Relaxed structures: SrZrFe4

In SrZrFe4, the spins of the Fe atoms were started parallel, alternating in sign from one plane of Fe to the next, or absent. The atoms, the lattice and the sizes of the moments relaxed in each state.

SrZrFe4 (F-43m), spins ferromagnetic, relaxed in PBE (GPAW):
{"group": "F-43m", "cell": {"a": 7.287}, "sites": [["Fe", "16e", 0.1242, 0.1242, 0.1242], ["Sr", "4b", 0, 0, 0.5], ["Zr", "4d", 0.25, 0.25, 0.75]]}

SrZrFe4 (F-43m), no spin, relaxed in PBE (GPAW):
{"group": "F-43m", "cell": {"a": 7.129}, "sites": [["Fe", "16e", 0.1231, 0.1231, 0.8769], ["Sr", "4b", 0, 0, 0.5], ["Zr", "4c", 0.25, 0.25, 0.25]]}
